Crystal record: Ti3HfCN3 (P4/mmm)

The starting structure is that of TiN (Fm-3m), with 1/4 of the Ti replaced by Hf and 1/4 of the N replaced by C in one ordered arrangement.

Method
Our DFT code relaxed the cell in r2SCAN, with our DFT code's soft PAW datasets, plane waves to 500 eV, Gaussian smearing of 0.1 eV. A copy was also relaxed with the hybrid HSE06 (our DFT code) and PBEsol (our DFT code).

Computing times, on virtual CPUs of a shared AMD EPYC server
Method | k-points | One run
r2SCAN (our DFT code) | 9×9×9 | 51 s on 1 CPU
r2SCAN (VASP) | 9×9×9 | not given
PBEsol (our DFT code) | 9×9×9 | 38 s on 1 CPU
mBEEF (VASP) | 9×9×9 | not given
r2SCAN+SOC (our DFT code) | 9×9×9 | 2.3 min on 2 CPUs
HSE06 (our DFT code) | 7×7×7 | 58 s on 4 CPUs
One run is the wall time to compute the 8-atom cell from scratch, at fixed geometry with those k-points, plus any analysis of its bands, orbitals and charges, which differs between methods.

The formation energy's elemental references include diamond-cubic C. HSE06 tends to make a metal's bands too wide and its moments too large, so a GGA is often nearer to measurement. The density of states is a broadened average over interpolated bands, and can be 20% or more from the value at the Fermi level itself.

Structure
data_Ti3HfCN3
_symmetry_space_group_name_H-M 'P4/mmm'
_symmetry_Int_Tables_number 123
_cell_length_a 4.333
_cell_length_b 4.333
_cell_length_c 4.379
_cell_angle_alpha 90
_cell_angle_beta 90
_cell_angle_gamma 90
loop_
_atom_site_label
_atom_site_fract_x
_atom_site_fract_y
_atom_site_fract_z
C1 0 0 0.5
N1 0.5 0.5 0.5
N2 0 0.5 0
Ti1 0 0.5 0.5
Ti2 0.5 0.5 0
Hf1 0 0 0

Properties
Property | r2SCAN | HSE06 | PBEsol
Formation energy (eV/atom) | −1.705 | −1.600 | −1.651
Volume per atom (Å³) | 10.28 | 10.14 | 10.07
Bulk modulus (GPa) | n/a | n/a | 282
Density of states at E_F (states/eV per atom) | 0.38 | 0.29 | 0.37
Shear modulus (GPa) | n/a | n/a | 196

It has no band gap in r2SCAN, and the states at the Fermi level are mainly Ti d. It has none in HSE06 either. The tight-binding model GFN1-xTB disagrees on the shear modulus, giving 117 GPa.

Stability
At 0 K, PBEsol finds an imaginary vibration in a supercell of 216 atoms, which may only come from too few k-points, though HSE06 finds no imaginary vibration at the zone centre.